W6RuPt (P4/mmm)

The starting structure is that of Mo3Pt (Pm-3m), with half of the Pt replaced by Ru and Mo replaced by W in one ordered arrangement.

Method
We optimised the atoms and lattice with plane-wave PBEsol in Quantum ESPRESSO, keeping the symmetry. For comparison we relaxed it with the machine-learned potential MACE-MPA-0 and BLYP (VASP).

Computing times, on virtual CPUs of a shared server
Method | k-points | One run
PBEsol (Quantum ESPRESSO) | 10×10×5 | 2.2 min on 8 CPUs
BLYP (VASP) | 10×10×5 | not given
r2SCAN (VASP) | 10×10×5 | not given
MACE-MPA-0 | n/a | under 1 s on 1 CPU
One run is the wall time to compute the 8-atom cell from scratch, at fixed geometry with those k-points, plus any analysis of its bands, orbitals and charges, which differs between methods.

The density of states is a broadened average over interpolated bands, and can be 20% or more from the value at the Fermi level itself.

Properties
Formation energy (eV/atom): PBEsol gives 0.124, MACE-MPA-0 gives 0.119, BLYP gives 0.120
Volume per atom (Å³): PBEsol gives 15.30, MACE-MPA-0 gives 15.64, BLYP gives 16.37
Bulk modulus (GPa): MACE-MPA-0 gives 272
Density of states at E_F (states/eV per atom): PBEsol gives 0.91, BLYP gives 1.01

It has no band gap in PBEsol, and the states at the Fermi level are mainly W d.

Stability
At 0 K, MACE-MPA-0 finds it unstable, with imaginary vibration in a supercell of 32 atoms (down to 30i cm⁻¹). In PBEsol it is unstable against its elements.

Structure
The crystal is tetragonal, P4/mmm (No. 123), with a = 3.940 Å, c = 7.886 Å. Its sites are Ru 1a (0, 0, 0); W 1c (1/2, 1/2, 0), 4i (0, 1/2, 0.248), 1d (1/2, 1/2, 1/2); Pt 1b (0, 0, 1/2).